Relaxed structures: In2MnNiO6

Films of In2MnNiO6 with (010) faces were cut to different thicknesses. Each has the bulk's composition, and bare surfaces. The in-plane lattice was held at the bulk's, and all atoms relaxed.

In2MnNiO6 (P21/c), spin-polarized, relaxed in HSE06:
{"group": "P2_1/c", "cell": {"a": 5.122, "b": 5.326, "c": 9.135, "beta": 123.97}, "sites": [["In", "4e", 0.2241, 0.5616, 0.2468], ["Mn", "2d", 0.5, 0, 0.5], ["Ni", "2a", 0, 0, 0], ["O", "4e", 0.1428, 0.6891, 0.9379], ["O", "4e", 0.2442, 0.208, 0.9267], ["O", "4e", 0.3908, 0.5591, 0.7643]]}

In2MnNiO6 (P21/c), spin-polarized, relaxed in PBEsol:
{"group": "P2_1/c", "cell": {"a": 5.131, "b": 5.316, "c": 9.081, "beta": 124.25}, "sites": [["In", "4e", 0.2272, 0.5626, 0.2481], ["Mn", "2d", 0.5, 0, 0.5], ["Ni", "2a", 0, 0, 0], ["O", "4e", 0.1404, 0.6915, 0.939], ["O", "4e", 0.2465, 0.2045, 0.9323], ["O", "4e", 0.3806, 0.5524, 0.7588]]}

In2MnNiO6 (P21/c), spin-polarized, relaxed in r2SCAN:
{"group": "P2_1/c", "cell": {"a": 5.132, "b": 5.34, "c": 9.112, "beta": 124.1}, "sites": [["In", "4e", 0.2256, 0.5633, 0.2476], ["Mn", "2d", 0.5, 0, 0.5], ["Ni", "2a", 0, 0, 0], ["O", "4e", 0.1406, 0.6899, 0.9382], ["O", "4e", 0.246, 0.2057, 0.9296], ["O", "4e", 0.3857, 0.5557, 0.7611]]}

In2MnNiO6 (P21/c), spin-polarized, relaxed in r2SCAN+rVV10:
{"group": "P2_1/c", "cell": {"a": 5.12, "b": 5.331, "c": 9.072, "beta": 124.19}, "sites": [["In", "4e", 0.2264, 0.5639, 0.248], ["Mn", "2d", 0.5, 0, 0.5], ["Ni", "2a", 0, 0, 0], ["O", "4e", 0.14, 0.6894, 0.9384], ["O", "4e", 0.2477, 0.2049, 0.9307], ["O", "4e", 0.3843, 0.5547, 0.7603]]}

The (010) surface of In2MnNiO6 (P21/c), 5.3 Å film, spin-polarized, relaxed in HSE06:
20
Lattice="5.1221 0.0051 0 -0.0123 7.5761 0 0 0 17.8321" pbc="T T F"
O 1.471 3.681 6.518
O 1.84 0.168 6.85
O 4.598 1.961 7.313
In 2.513 2.059 7.532
In 2.381 5.776 7.451
Mn 0.076 3.725 7.625
Ni 0.118 0.096 7.794
O 0.41 5.575 8.006
O 3.438 4.121 8.176
O 3.587 6.951 8.815
O 1.032 3.16 9.018
O 0.884 0.331 9.656
O 2.977 1.789 9.826
Ni 2.673 3.887 10.038
Mn 2.631 7.516 10.208
In 5.068 5.849 10.3
In 4.948 1.99 10.381
O 2.03 5.747 10.519
O 4.395 3.959 10.982
O 4.026 7.472 11.314

The (010) surface of In2MnNiO6 (P21/c), 5.3 Å film, spin-polarized, relaxed in PBEsol:
20
Lattice="5.1312 0 0 -0.0198 7.5064 0 0 0 17.8321" pbc="T T F"
O 1.503 3.661 6.551
O 1.766 0.177 6.805
O 4.635 1.899 7.357
In 2.39 5.701 7.417
In 2.522 2.005 7.583
Mn 0.08 3.687 7.648
Ni 0.115 0.07 7.78
O 0.386 5.568 7.983
O 3.454 4.055 8.247
O 3.584 6.957 8.735
O 1.029 3.203 9.097
O 0.899 0.302 9.585
O 2.962 1.815 9.849
Ni 2.671 3.823 10.052
In 5.077 5.758 10.249
Mn 2.636 7.44 10.185
In 4.966 1.948 10.415
O 2.06 5.652 10.475
O 4.322 3.93 11.027
O 4.059 7.414 11.282

The (010) surface of In2MnNiO6 (P21/c), 5.3 Å film, spin-polarized, relaxed in r2SCAN:
20
Lattice="5.1351 -0.0004 0 -0.0205 7.5421 0 0 0 17.8321" pbc="T T F"
O 1.495 3.691 6.528
O 1.816 0.168 6.825
O 4.621 1.929 7.31
In 2.384 5.731 7.42
In 2.519 2.036 7.555
Mn 0.073 3.708 7.633
Ni 0.111 0.083 7.779
O 0.398 5.571 8.008
O 3.45 4.083 8.215
O 3.581 6.937 8.782
O 1.024 3.167 9.051
O 0.893 0.312 9.617
O 2.976 1.8 9.824
Ni 2.668 3.854 10.053
Mn 2.63 7.479 10.199
In 5.077 5.807 10.277
In 4.962 1.96 10.412
O 2.043 5.7 10.522
O 4.373 3.939 11.007
O 4.052 7.462 11.304

The (010) surface of In2MnNiO6 (P21/c), 5.3 Å film, spin-polarized, relaxed in r2SCAN+rVV10:
20
Lattice="5.1215 -0.0033 0 -0.0246 7.5128 0 0 0 17.8321" pbc="T T F"
O 1.497 3.684 6.532
O 1.812 0.165 6.818
O 4.609 1.917 7.305
In 2.377 5.703 7.415
In 2.509 2.023 7.565
Mn 0.069 3.695 7.634
Ni 0.107 0.08 7.771
O 0.392 5.554 8.011
O 3.44 4.062 8.23
O 3.564 6.913 8.778
O 1.015 3.158 9.054
O 0.892 0.307 9.602
O 2.965 1.796 9.822
Ni 2.656 3.835 10.061
Mn 2.617 7.45 10.199
In 5.057 5.778 10.267
In 4.95 1.945 10.417
O 2.036 5.675 10.527
O 4.36 3.919 11.014
O 4.045 7.439 11.3

The (010) surface of In2MnNiO6 (P21/c), 8.0 Å film, spin-polarized, relaxed in HSE06:
30
Lattice="5.1221 0.0051 0 -0.0123 7.5761 0 0 0 20.4898" pbc="T T F"
O 1.939 7.556 6.623
O 1.651 3.375 6.806
O 4.61 1.938 7.298
Ni 0.179 0.028 7.536
In 2.509 5.706 7.477
In 2.583 1.697 7.699
Mn 0.133 3.603 7.695
O 0.472 5.53 7.749
O 3.59 4.244 8.509
O 3.61 7.055 8.752
O 1.114 0.546 9.19
O 0.86 3.368 9.298
In 4.982 5.705 9.867
O 3.223 1.787 9.995
Mn 2.561 0.003 10.245
Ni 2.555 3.791 10.245
O 1.887 5.794 10.495
In 0.128 1.877 10.623
O 4.25 4.213 11.192
O 3.996 7.036 11.3
O 1.5 0.526 11.738
O 1.519 3.337 11.981
O 4.637 2.051 12.741
Mn 4.977 3.978 12.795
In 2.527 5.885 12.791
In 2.601 1.876 13.013
Ni 4.931 7.554 12.954
O 0.5 5.643 13.192
O 3.459 4.206 13.684
O 3.171 0.025 13.867

The (010) surface of In2MnNiO6 (P21/c), 8.0 Å film, spin-polarized, relaxed in PBEsol:
30
Lattice="5.1312 0 0 -0.0198 7.5064 0 0 0 20.4898" pbc="T T F"
O 1.877 0.03 6.633
O 1.686 3.417 6.793
O 4.659 1.892 7.295
In 2.515 5.632 7.44
Ni 0.176 0.027 7.565
In 2.607 1.712 7.723
Mn 0.146 3.583 7.693
O 0.454 5.531 7.745
O 3.608 4.178 8.551
O 3.584 7.012 8.725
O 1.054 0.488 9.228
O 0.914 3.362 9.312
In 5.005 5.647 9.866
O 3.188 1.814 9.962
Mn 2.566 0 10.245
Ni 2.556 3.753 10.245
O 1.923 5.692 10.528
In 0.107 1.859 10.624
O 4.197 4.144 11.178
O 4.057 7.019 11.262
O 1.528 0.495 11.765
O 1.503 3.328 11.939
O 4.657 1.976 12.745
Mn 4.965 3.923 12.797
In 2.504 5.795 12.767
Ni 4.935 7.479 12.925
In 2.597 1.874 13.05
O 0.452 5.614 13.195
O 3.425 4.089 13.697
O 3.235 7.477 13.857

The (010) surface of In2MnNiO6 (P21/c), 8.0 Å film, spin-polarized, relaxed in r2SCAN:
30
Lattice="5.1351 -0.0004 0 -0.0205 7.5421 0 0 0 20.4898" pbc="T T F"
O 1.928 0.01 6.62
O 1.685 3.419 6.792
O 4.645 1.918 7.281
In 2.514 5.661 7.438
Ni 0.177 0.03 7.535
In 2.602 1.712 7.71
Mn 0.139 3.602 7.689
O 0.463 5.538 7.751
O 3.607 4.209 8.53
O 3.591 7.026 8.728
O 1.073 0.495 9.212
O 0.89 3.35 9.299
In 5 5.689 9.866
O 3.207 1.805 9.962
Mn 2.568 0 10.245
Ni 2.557 3.771 10.245
O 1.907 5.737 10.528
In 0.114 1.853 10.624
O 4.224 4.191 11.19
O 4.042 7.047 11.277
O 1.524 0.515 11.761
O 1.507 3.332 11.96
O 4.651 2.004 12.739
Mn 4.975 3.94 12.801
In 2.513 5.83 12.78
Ni 4.938 7.512 12.955
In 2.601 1.881 13.052
O 0.469 5.624 13.209
O 3.429 4.123 13.698
O 3.187 7.531 13.87

The (010) surface of In2MnNiO6 (P21/c), 8.0 Å film, spin-polarized, relaxed in r2SCAN+rVV10:
30
Lattice="5.1215 -0.0033 0 -0.0246 7.5128 0 0 0 20.4898" pbc="T T F"
O 1.922 0.016 6.625
O 1.684 3.421 6.792
O 4.633 1.909 7.283
In 2.504 5.635 7.436
Ni 0.17 0.031 7.535
In 2.59 1.713 7.72
Mn 0.134 3.593 7.691
O 0.454 5.523 7.756
O 3.595 4.187 8.538
O 3.572 7 8.728
O 1.059 0.478 9.219
O 0.889 3.332 9.298
In 4.987 5.67 9.868
O 3.191 1.801 9.958
Mn 2.561 -0.002 10.245
Ni 2.548 3.755 10.245
O 1.905 5.708 10.532
In 0.11 1.839 10.622
O 4.208 4.178 11.192
O 4.038 7.031 11.271
O 1.524 0.51 11.761
O 1.502 3.323 11.951
O 4.643 1.987 12.734
Mn 4.963 3.916 12.799
In 2.507 5.796 12.77
Ni 4.926 7.479 12.955
In 2.593 1.875 13.054
O 0.464 5.601 13.207
O 3.412 4.088 13.698
O 3.175 7.494 13.865

The (010) surface of In2MnNiO6 (P21/c), 10.6 Å film, spin-polarized, relaxed in HSE06:
40
Lattice="5.1221 0.0051 0 -0.0123 7.5761 0 0 0 23.1476" pbc="T T F"
O 1.879 7.567 6.596
O 1.613 3.406 6.855
O 4.581 1.972 7.282
Ni 0.136 0.047 7.547
In 2.462 5.74 7.482
In 2.553 1.696 7.652
Mn 0.083 3.631 7.724
O 0.434 5.557 7.78
O 3.546 4.292 8.514
O 3.571 7.104 8.726
O 1.091 0.586 9.184
O 0.731 3.432 9.372
O 3.178 1.858 9.886
In 4.935 5.706 9.893
Mn 2.562 0.097 10.234
Ni 2.524 3.784 10.197
O 1.873 5.872 10.472
In 0.041 1.817 10.619
O 4.075 7.212 11.229
O 4.108 4.43 11.387
O 1.553 0.639 11.761
O 1.52 3.421 11.919
In 2.596 5.608 12.528
O 4.441 2.086 12.675
Mn -0.005 3.883 12.914
Ni 5.079 7.575 12.951
In 2.38 1.916 13.255
O 0.611 5.644 13.262
O 3.286 7.223 13.776
O 3.646 4.377 13.964
O 1.016 3.313 14.422
O 0.991 0.502 14.634
O 3.001 1.772 15.368
Mn 2.638 7.422 15.424
In 5.108 5.487 15.496
Ni 2.691 3.838 15.6
In 5.029 1.955 15.666
O 2.013 5.758 15.866
O 4.168 7.196 16.293
O 4.447 3.782 16.551

The (010) surface of In2MnNiO6 (P21/c), 10.6 Å film, spin-polarized, relaxed in PBEsol:
40
Lattice="5.1312 0 0 -0.0198 7.5064 0 0 0 23.1476" pbc="T T F"
O 1.824 0.019 6.609
O 1.645 3.427 6.838
O 4.619 1.914 7.289
In 2.465 5.654 7.46
Ni 0.134 0.035 7.574
In 2.567 1.696 7.681
Mn 0.091 3.602 7.712
O 0.405 5.548 7.756
O 3.564 4.22 8.569
O 3.559 7.058 8.712
O 1.059 0.563 9.195
O 0.8 3.428 9.374
O 3.154 1.87 9.91
In 4.942 5.636 9.886
Mn 2.56 0.079 10.235
Ni 2.518 3.754 10.22
O 1.885 5.764 10.455
In 0.036 1.834 10.62
O 4.083 7.125 11.243
O 4.09 4.331 11.369
O 1.535 0.578 11.778
O 1.528 3.372 11.905
In 2.591 5.587 12.527
O 4.461 2.011 12.693
Ni 5.093 0.001 12.928
Mn 5.116 3.832 12.913
O 0.579 5.623 13.238
In 2.387 1.883 13.261
O 3.356 7.181 13.774
O 3.615 4.317 13.953
O 1.003 3.305 14.436
O 1.009 0.467 14.578
O 2.981 1.795 15.392
Mn 2.647 7.355 15.435
In -0.009 5.449 15.467
Ni 2.69 3.789 15.574
In 5.041 1.901 15.688
O 2.044 5.667 15.859
O 4.201 7.18 16.31
O 4.38 3.772 16.539

The (010) surface of In2MnNiO6 (P21/c), 10.6 Å film, spin-polarized, relaxed in r2SCAN:
40
Lattice="5.1351 -0.0004 0 -0.0205 7.5421 0 0 0 23.1476" pbc="T T F"
O 1.871 0.007 6.588
O 1.643 3.43 6.833
O 4.607 1.944 7.266
In 2.464 5.689 7.447
Ni 0.133 0.043 7.542
In 2.564 1.698 7.662
Mn 0.087 3.623 7.705
O 0.417 5.559 7.757
O 3.561 4.255 8.536
O 3.562 7.075 8.706
O 1.069 0.569 9.184
O 0.765 3.425 9.362
O 3.173 1.863 9.888
In 4.939 5.67 9.88
Mn 2.561 0.083 10.229
Ni 2.521 3.767 10.203
O 1.874 5.81 10.461
In 0.038 1.825 10.621
O 4.078 7.162 11.236
O 4.104 4.376 11.375
O 1.546 0.605 11.772
O 1.521 3.391 11.912
In 2.596 5.595 12.526
O 4.452 2.039 12.686
Mn 5.118 3.854 12.919
Ni 5.079 7.538 12.945
In 2.382 1.899 13.268
O 0.596 5.634 13.259
O 3.322 7.196 13.786
O 3.626 4.34 13.964
O 1.005 3.305 14.441
O 1.004 0.485 14.612
O 2.994 1.788 15.391
Mn 2.644 7.394 15.442
In -0.014 5.469 15.486
Ni 2.691 3.813 15.606
In 5.042 1.918 15.7
O 2.03 5.716 15.881
O 4.2 7.201 16.314
O 4.428 3.777 16.559

The (010) surface of In2MnNiO6 (P21/c), 10.6 Å film, spin-polarized, relaxed in r2SCAN+rVV10:
40
Lattice="5.1215 -0.0033 0 -0.0246 7.5128 0 0 0 23.1476" pbc="T T F"
O 1.869 0.012 6.598
O 1.644 3.431 6.833
O 4.597 1.933 7.271
In 2.456 5.662 7.448
Ni 0.13 0.044 7.545
In 2.554 1.699 7.678
Mn 0.083 3.614 7.706
O 0.407 5.543 7.76
O 3.55 4.231 8.544
O 3.546 7.046 8.713
O 1.056 0.557 9.194
O 0.768 3.41 9.358
O 3.161 1.854 9.893
In 4.924 5.647 9.882
Mn 2.552 0.077 10.233
Ni 2.514 3.752 10.206
O 1.867 5.777 10.462
In 0.039 1.822 10.624
O 4.061 7.127 11.242
O 4.093 4.348 11.371
O 1.545 0.593 11.777
O 1.513 3.372 11.906
In 2.587 5.577 12.523
O 4.44 2.019 12.686
Mn 5.1 3.832 12.915
Ni 5.062 7.507 12.941
In 2.376 1.893 13.266
O 0.588 5.612 13.254
O 3.317 7.164 13.79
O 3.605 4.312 13.953
O 0.997 3.291 14.435
O 1.002 0.476 14.604
O 2.98 1.785 15.388
Mn 2.632 7.369 15.441
In 5.103 5.454 15.47
Ni 2.678 3.799 15.602
In 5.029 1.904 15.7
O 2.024 5.691 15.876
O 4.192 7.185 16.314
O 4.417 3.767 16.549
